Relaxed structures: Ta2W3

The outermost plane of W on both faces of a (001) film of Ta2W3 was replaced by Nb or Mo. The film has 5 atoms in its cell. They relaxed, at the in-plane lattice that an earlier step gave it.

A (001) film of Ta2W3, about 8 Å thick ({100} on the underlying cubic axes), relaxed in PBEsol (Quantum ESPRESSO):
5
Lattice="3.1946 0 0 0 3.1946 0 0 0 19.4555" pbc="T T F"
W 1.597 1.597 6.696
Ta 0 0 8.102
W 1.597 1.597 9.728
Ta 0 0 11.353
W 1.597 1.597 12.759

A (001) film of Ta2W3, about 8 Å thick ({100} on the underlying cubic axes), relaxed in LDA+SOC (our DFT code):
5
Lattice="3.1946 0 0 0 3.1946 0 0 0 19.4555" pbc="T T F"
W 1.597 1.597 6.739
Ta 0 0 8.122
W 1.597 1.597 9.728
Ta 0 0 11.334
W 1.597 1.597 12.717

A (001) film of Ta2W3, about 8 Å thick ({100} on the underlying cubic axes), relaxed in r2SCAN (our DFT code):
5
Lattice="3.1946 0 0 0 3.1946 0 0 0 19.4555" pbc="T T F"
W 1.597 1.597 6.663
Ta 0 0 8.089
W 1.597 1.597 9.728
Ta 0 0 11.366
W 1.597 1.597 12.793

A (001) film of Ta2W3, about 8 Å thick ({100} on the underlying cubic axes), with Nb for the outermost W, relaxed in PBEsol (Quantum ESPRESSO):
5
Lattice="3.1946 0 0 0 3.1946 0 0 0 19.0623" pbc="T T F"
Nb 1.597 1.597 6.336
Ta 0 0 7.916
W 1.597 1.597 9.531
Ta 0 0 11.146
Nb 1.597 1.597 12.726

A (001) film of Ta2W3, about 8 Å thick ({100} on the underlying cubic axes), with Nb for the outermost W, relaxed in LDA+SOC (our DFT code):
5
Lattice="3.1946 0 0 0 3.1946 0 0 0 19.0623" pbc="T T F"
Nb 1.597 1.597 6.401
Ta 0 0 7.937
W 1.597 1.597 9.531
Ta 0 0 11.125
Nb 1.597 1.597 12.661

A (001) film of Ta2W3, about 8 Å thick ({100} on the underlying cubic axes), with Nb for the outermost W, relaxed in r2SCAN (our DFT code):
5
Lattice="3.1946 0 0 0 3.1946 0 0 0 19.0623" pbc="T T F"
Nb 1.597 1.597 6.237
Ta 0 0 7.904
W 1.597 1.597 9.531
Ta 0 0 11.158
Nb 1.597 1.597 12.825

A (001) film of Ta2W3, about 8 Å thick ({100} on the underlying cubic axes), with Mo for the outermost W, relaxed in PBEsol (Quantum ESPRESSO):
5
Lattice="3.1946 0 0 0 3.1946 0 0 0 19.0623" pbc="T T F"
Mo 1.597 1.597 6.496
Ta 0 0 7.904
W 1.597 1.597 9.531
Ta 0 0 11.159
Mo 1.597 1.597 12.566

A (001) film of Ta2W3, about 8 Å thick ({100} on the underlying cubic axes), with Mo for the outermost W, relaxed in LDA+SOC (our DFT code):
5
Lattice="3.1946 0 0 0 3.1946 0 0 0 19.0623" pbc="T T F"
Mo 1.597 1.597 6.547
Ta 0 0 7.924
W 1.597 1.597 9.531
Ta 0 0 11.138
Mo 1.597 1.597 12.515

A (001) film of Ta2W3, about 8 Å thick ({100} on the underlying cubic axes), with Mo for the outermost W, relaxed in r2SCAN (our DFT code):
5
Lattice="3.1946 0 0 0 3.1946 0 0 0 19.0623" pbc="T T F"
Mo 1.597 1.597 6.452
Ta 0 0 7.886
W 1.597 1.597 9.531
Ta 0 0 11.176
Mo 1.597 1.597 12.61
